As2SbTe3 (P3m1)

This crystal was derived from Bi2SbTe3 (P3m1; itself made from BiTe by substitution) by replacing Bi by As.

PBE+D3(BJ): plane-wave DFT (VASP), gave the structure

Computing times, on virtual CPUs of a shared server
Method | k-points | One run
PBE+D3(BJ) (VASP) | 8×8×1 | 3.6 min on 1 CPU
One run is the wall time to compute the 12-atom cell from scratch, at fixed geometry with those k-points, plus any analysis of its bands, orbitals and charges, which differs between methods.

The crystal is trigonal (P3m1). Its primitive cell in POSCAR format:
As2SbTe3
1.0
4.1092 0 0
-2.0546 3.5587 0
0 0 22.4931
Sb Te As
2 6 4
Direct
0 0 0.8712
0.3333 0.6667 0.5252
0.3333 0.6667 0.0662
0.6667 0.3333 0.9513
0 0 0.6305
0 0 0.3654
0.6667 0.3333 0.2156
0.3333 0.6667 0.7797
0.3333 0.6667 0.2959
0.6667 0.3333 0.7004
0 0 0.1363
0.6667 0.3333 0.4624

Method | Formation energy (eV/atom) | Volume per atom (Å³)
PBE+D3(BJ) | −0.033 | 27.41

It has no band gap in PBE+D3(BJ).